Computed properties of Cs4Cu2SbBi (Amm2)

The starting structure is a calculated one from the Open Quantum Materials Database.

Method
Our DFT code relaxed the cell in r2SCAN, with our DFT code's soft PAW datasets, plane waves to 500 eV, Gaussian smearing of 0.02 eV. A copy was also relaxed with PBEsol (our DFT code) and the machine-learned potential MACE-MPA-0.

Computing times, on virtual CPUs of a shared AMD EPYC server
Method | k-points | One run
r2SCAN (our DFT code) | 4×4×4 | 72 s on 1 CPU
r2SCAN (VASP) | 4×4×4 | not given
PBEsol (our DFT code) | 4×4×4 | 43 s on 1 CPU
r2SCAN+D4 (our DFT code) | 4×4×4 | 44 s on 1 CPU
B1WC (VASP) | 2×3×3 | not given
HSE06 (VASP) | 2×3×3 | not given
MACE-MPA-0 | n/a | under 1 s on 1 CPU
One run is the wall time to compute the 8-atom cell from scratch, at fixed geometry with those k-points, plus any analysis of its bands, orbitals and charges, which differs between methods.

Structure
The crystal is orthorhombic (Amm2). Its primitive cell in POSCAR format:
Cs4Cu2SbBi
1.0
-7.0907 0 0
0 5.943 -3.9453
0 -5.943 -3.9453
Cu Sb Cs Bi
2 1 4 1
Direct
0.7403 0.3245 0.3245
0.2597 0.3245 0.3245
0.5 0.0948 0.0948
0 0.1723 0.8491
0 0.8491 0.1723
0.5 0.8168 0.4877
0.5 0.4877 0.8168
0 0.5534 0.5534

Properties
Property | Method and value
Formation energy (eV/atom) | r2SCAN gives −0.371, PBEsol gives −0.252, MACE-MPA-0 gives −0.244
Bulk modulus (GPa) | PBEsol gives 13, MACE-MPA-0 gives 13
Shear modulus (GPa) | PBEsol gives 5, MACE-MPA-0 gives 5

Stability
At 0 K, PBEsol finds no imaginary vibration at the zone centre.